Relaxed structures: Ba2BiTaO6

In Ba2BiTaO6, one Bi atom in 4 was replaced by Co or Te. All runs used one cell of 40 atoms, in which the atoms and the lattice relaxed.

Ba2BiTaO6 (R-3), relaxed in HSE12:
{"group": "R-3", "cell": {"a": 6.07, "c": 14.676}, "sites": [["Ba", "6c", 0, 0, 0.2513], ["Bi", "3a", 0, 0, 0], ["O", "18f", 0.0298, 0.4614, 0.2445], ["Ta", "3b", 0, 0, 0.5]]}

Co substituting for Bi in Ba2BiTaO6 (R-3), 1 in 4, spin-polarized, relaxed in r2SCAN:
{"group": "R-3", "cell": {"a": 11.986, "c": 14.596}, "sites": [["Ba", "6c", 0, 0, 0.2464], ["Ba", "18f", 0.0156, 0.5077, 0.7474], ["Bi", "9e", 0, 0.5, 0], ["Co", "3a", 0, 0, 0], ["O", "18f", 0.003, 0.7321, 0.7656], ["O", "18f", 0.0219, 0.2414, 0.7464], ["O", "18f", 0.0423, 0.1521, 0.4209], ["O", "18f", 0.083, 0.9085, 0.9134], ["Ta", "3b", 0, 0, 0.5], ["Ta", "9d", 0, 0.5, 0.5]]}

Co substituting for Bi in Ba2BiTaO6 (R-3), 1 in 4, spin-polarized, relaxed in PBEsol:
{"group": "R-3", "cell": {"a": 11.923, "c": 14.494}, "sites": [["Ba", "6c", 0, 0, 0.2484], ["Ba", "18f", 0.0167, 0.5087, 0.7475], ["Bi", "9e", 0, 0.5, 0], ["Co", "3a", 0, 0, 0], ["O", "18f", 0.0007, 0.7263, 0.7688], ["O", "18f", 0.0255, 0.2389, 0.7436], ["O", "18f", 0.036, 0.1509, 0.4202], ["O", "18f", 0.0819, 0.9096, 0.9142], ["Ta", "3b", 0, 0, 0.5], ["Ta", "9d", 0, 0.5, 0.5]]}

Co substituting for Bi in Ba2BiTaO6 (R-3), 1 in 4, spin-polarized, relaxed in r2SCAN+rVV10:
{"group": "R-3", "cell": {"a": 11.947, "c": 14.536}, "sites": [["Ba", "6c", 0, 0, 0.2465], ["Ba", "18f", 0.0158, 0.5078, 0.7475], ["Bi", "9e", 0, 0.5, 0], ["Co", "3a", 0, 0, 0], ["O", "18f", 0.0025, 0.7312, 0.7659], ["O", "18f", 0.0222, 0.241, 0.7459], ["O", "18f", 0.0415, 0.1521, 0.4207], ["O", "18f", 0.0829, 0.9088, 0.9135], ["Ta", "3b", 0, 0, 0.5], ["Ta", "9d", 0, 0.5, 0.5]]}

Te substituting for Bi in Ba2BiTaO6 (R-3), 1 in 4, spin-polarized, relaxed in r2SCAN:
40
Lattice="6.1359 3.5687 -4.9009 0.0084 7.1073 4.8895 6.1082 -3.5427 4.8849" pbc="T T T"
Ta 3.032 1.772 -2.368
O 8.688 3.494 -1.652
O 4.939 5.825 -1.675
O 4.663 1.213 -1.204
Ba 6.102 3.517 -1.078
Bi 9.17 5.384 0.017
Bi 3.029 5.342 0.054
Te 0.398 0.132 0.274
O 0.483 2.085 0.901
O 7.645 9.224 0.914
O 10.757 4.067 1.078
O 4.253 -0.807 1.156
Ba 9.27 1.792 1.174
Ba 6.074 7.111 1.203
O 10.161 -0.798 1.291
Ba 3.201 1.88 1.28
O 4.636 4.243 1.285
O 7.432 4.713 1.281
O 6.467 2.073 1.389
O 3.266 7.145 1.561
Ta 3.024 -1.747 2.419
Ta 6.195 3.638 2.499
O 7.784 7.929 3.441
O 1.528 2.962 3.48
O 11.796 5.026 3.473
O 5.871 5.407 3.501
O 4.397 -2.168 3.631
Ba 6.104 0.031 3.65
O 4.901 2.723 3.639
O 8.884 -0.215 3.737
O 7.677 3.238 3.691
Ba 3.117 5.255 3.659
Ba 9.216 5.505 3.708
O 1.951 7.694 4.057
Bi 6.067 7.09 4.86
O 7.437 1.145 6.152
Ba 6.068 3.49 6.245
O 3.34 3.571 6.252
O 7.451 5.676 6.572
Ta 6.096 -0.012 7.287

Te substituting for Bi in Ba2BiTaO6 (R-3), 1 in 4, spin-polarized, relaxed in PBEsol:
40
Lattice="6.1048 3.5361 -4.8382 0.0023 7.0601 4.8323 6.085 -3.5217 4.8238" pbc="T T T"
Ta 3.022 1.762 -2.363
O 4.907 5.771 -1.569
O 8.638 3.478 -1.546
O 4.641 1.238 -1.22
Ba 6.074 3.484 -1.088
Bi 9.121 5.322 -0.013
Te 0.312 0.108 0.189
O 0.457 2.03 0.935
O 7.602 9.197 0.946
O 10.68 4.007 1.122
O 10.124 -0.769 1.223
O 4.222 -0.718 1.185
Ba 3.147 1.837 1.239
Ba 9.23 1.77 1.18
Ba 6.048 7.073 1.21
O 6.499 2.032 1.325
O 4.59 4.134 1.276
O 7.343 4.716 1.263
O 3.281 7.097 1.511
Ta 3.032 -1.732 2.406
Ta 12.173 3.533 2.381
Ta 6.153 3.592 2.451
O 1.559 2.959 3.441
O 7.771 7.825 3.413
O 11.74 4.971 3.526
O 5.791 5.29 3.513
O 4.408 -2.123 3.642
Ba 6.09 0.018 3.63
O 4.915 2.579 3.59
O 7.676 3.203 3.628
Ba 3.094 5.246 3.63
Ba 9.169 5.443 3.638
O 8.809 -0.202 3.656
O 1.93 7.662 3.961
Bi 6.064 7.05 4.838
Bi 9.111 1.786 4.851
O 7.343 1.142 6.078
Ba 6.054 3.469 6.101
O 3.383 3.614 6.169
O 7.408 5.646 6.414

Te substituting for Bi in Ba2BiTaO6 (R-3), 1 in 4, spin-polarized, relaxed in r2SCAN+rVV10:
40
Lattice="6.1121 3.5525 -4.8707 0.0051 7.0768 4.8565 6.0865 -3.5316 4.8538" pbc="T T T"
Ta 3.026 1.767 -2.362
O 8.659 3.486 -1.618
O 4.912 5.801 -1.639
O 4.635 1.204 -1.205
Ba 6.076 3.495 -1.091
Bi 9.134 5.351 0
Te 0.368 0.127 0.253
O 0.473 2.074 0.904
O 7.612 9.196 0.913
O 10.709 4.048 1.089
O 4.234 -0.783 1.155
Ba 9.223 1.785 1.168
Ba 6.052 7.078 1.189
O 10.147 -0.787 1.277
Ba 3.181 1.864 1.263
O 4.619 4.206 1.279
O 7.401 4.683 1.278
O 6.444 2.044 1.369
O 3.256 7.118 1.523
Ta 3.021 -1.743 2.407
Ta 6.163 3.616 2.477
O 7.756 7.891 3.427
O 1.528 2.948 3.47
O 11.757 5.002 3.481
O 5.846 5.357 3.495
O 4.398 -2.153 3.62
Ba 6.082 0.036 3.625
O 4.883 2.678 3.62
Ba 3.103 5.237 3.63
O 8.837 -0.214 3.704
O 7.654 3.197 3.668
Ba 9.174 5.466 3.678
O 1.919 7.667 3.997
Bi 6.056 7.06 4.844
Bi 9.104 1.795 4.89
O 7.401 1.138 6.122
Ba 6.049 3.475 6.201
O 3.332 3.571 6.213
O 7.427 5.666 6.482
Ta 6.073 -0.01 7.246

Te substituting for Bi in Ba2BiTaO6 (R-3), 1 in 4, spin-polarized, relaxed in HSE06:
40
Lattice="6.1191 3.5643 -4.9136 0.0089 7.101 4.9046 6.0994 -3.5422 4.9046" pbc="T T T"
Ta 3.023 1.762 -2.357
O 8.658 3.475 -1.687
O 4.933 5.808 -1.707
O 4.664 1.226 -1.168
Ba 6.099 3.519 -1.044
Bi 9.162 5.383 0.042
Bi 3.034 5.304 0.073
Te 0.428 0.126 0.306
O 0.475 2.083 0.889
O 7.623 9.185 0.905
O 10.715 4.054 1.065
Ba 9.273 1.775 1.178
Ba 6.054 7.099 1.224
O 10.127 -0.81 1.318
Ba 3.196 1.878 1.302
O 4.59 4.246 1.274
O 7.394 4.735 1.268
O 6.466 2.098 1.41
O 3.266 7.132 1.62
Ta 6.196 3.646 2.519
O 11.765 5.026 3.437
O 7.764 7.907 3.432
O 1.526 2.973 3.461
O 5.821 5.448 3.477
O 4.381 -2.175 3.631
O 4.889 2.75 3.647
Ba 6.099 0.008 3.668
O 7.65 3.309 3.709
Ba 3.102 5.24 3.671
Ba 9.224 5.521 3.729
O 8.88 -0.215 3.779
O 1.956 7.675 4.112
Bi 6.03 7.073 4.857
O 4.255 6.269 6.047
O 7.425 1.14 6.144
O 3.353 3.531 6.277
Ba 6.069 3.474 6.27
O 7.43 5.648 6.66
Ta 6.09 -0.025 7.301
Ta 3.023 5.349 7.327
